Relaxed structures: La2CuO4

In La2CuO4, one La atom in 8 was replaced by Sc or Er. All runs used one cell of 28 atoms, in which the atoms and the lattice relaxed.

La2CuO4 (Cmce), relaxed in r2SCAN+SOC:
{"group": "Cmce", "cell": {"a": 5.313, "b": 13.166, "c": 5.448}, "sites": [["Cu", "4a", 0, 0, 0], ["La", "8f", 0, 0.1389, 0.5112], ["O", "8e", 0.25, 0.009, 0.25], ["O", "8f", 0, 0.1858, 0.9492]]}

Sc substituting for La in La2CuO4 (Cmce), 1 in 8, relaxed in r2SCAN (doubtful: the result may have an error that comes from the set-up or the analysis):
28
Lattice="-2.684 -6.5539 0.0328 -5.3075 0.002 -5.3533 5.3762 0.0241 -5.4203" pbc="T T T"
Cu -2.625 -6.52 -10.713
O -1.454 -6.397 -9.236
O -2.471 -2.448 -8.209
Cu 0.034 -6.5 -8.054
La 0.115 -1.885 -8.119
La -2.766 -4.728 -7.916
O 0.354 -4.168 -7.879
O -1.125 -0.165 -6.858
O -3.862 -0.188 -6.576
O -1.094 -6.23 -6.495
Sc 0.508 -4.654 -5.809
O 2.516 -4.058 -5.778
Cu -2.6 -6.449 -5.352
O -3.064 -4.138 -5.443
La -2.511 -1.88 -5.389
La -5.399 -4.72 -5.294
O -0.093 -2.787 -5.269
La 2.707 -1.709 -5.316
O -5.63 -2.363 -4.997
O 1.139 -6.07 -4.237
O -1.382 -0.036 -4.149
O 1.225 -0.185 -3.914
O -2.592 -2.359 -2.907
La -2.551 -4.712 -2.765
Cu 0.011 -6.535 -2.696
La -0.064 -1.848 -2.709
O -0.044 -4.135 -2.243
O -1.204 -0.052 -1.438

Sc substituting for La in La2CuO4 (Cmce), 1 in 8, relaxed in PBEsol (doubtful: the result may have an error that comes from the set-up or the analysis):
28
Lattice="-2.668 -6.5005 0.0308 -5.272 -0.0012 -5.321 5.3415 0.0235 -5.3889" pbc="T T T"
Cu 0.057 0.018 -10.674
O -1.465 -6.337 -9.164
O -2.441 -2.425 -8.161
La 0.118 -1.873 -8.083
Cu 0.028 -6.458 -8.007
La -2.768 -4.69 -7.863
O 0.374 -4.139 -7.849
O -1.107 -0.184 -6.821
O -3.829 -0.194 -6.525
O -1.075 -6.154 -6.447
Sc 0.505 -4.612 -5.782
O 2.504 -4.016 -5.76
O -3.054 -4.11 -5.42
La -2.473 -1.872 -5.366
Cu -2.582 -6.382 -5.321
La -5.375 -4.688 -5.256
La 2.684 -1.689 -5.282
O -0.097 -2.757 -5.244
O -5.61 -2.352 -4.968
O 1.119 -6.014 -4.22
O -1.378 -0.038 -4.129
O 1.208 -0.195 -3.88
O -2.563 -2.339 -2.902
La -2.535 -4.682 -2.745
La -0.073 -1.834 -2.687
Cu 2.681 0.011 -2.71
O -0.036 -4.109 -2.23
O -1.188 -0.059 -1.435

Sc substituting for La in La2CuO4 (Cmce), 1 in 8, relaxed in r2SCAN+SOC (doubtful: the result may have an error that comes from the set-up or the analysis):
28
Lattice="-2.6869 -6.5532 0.0313 -5.3094 -0.0008 -5.3507 5.3783 0.0243 -5.4178" pbc="T T T"
Cu -2.628 -6.522 -10.71
O -1.458 -6.397 -9.233
O -2.47 -2.449 -8.202
Cu 0.032 -6.5 -8.052
La 0.115 -1.886 -8.115
La -2.771 -4.73 -7.916
O 0.357 -4.169 -7.878
O -1.125 -0.166 -6.855
O -3.862 -0.191 -6.572
O -1.098 -6.233 -6.496
Sc 0.507 -4.655 -5.808
O 2.514 -4.059 -5.773
Cu -2.603 -6.449 -5.351
O -3.068 -4.141 -5.435
La -2.509 -1.882 -5.389
La -5.402 -4.721 -5.292
O -0.097 -2.787 -5.274
La 2.708 -1.711 -5.315
O -5.637 -2.365 -4.996
O 1.137 -6.071 -4.236
O -1.384 -0.04 -4.149
O 1.226 -0.185 -3.913
O -2.592 -2.359 -2.902
La -2.553 -4.711 -2.767
Cu 0.009 -6.536 -2.696
La -0.065 -1.845 -2.705
O -0.042 -4.132 -2.243
O -1.204 -0.052 -1.439
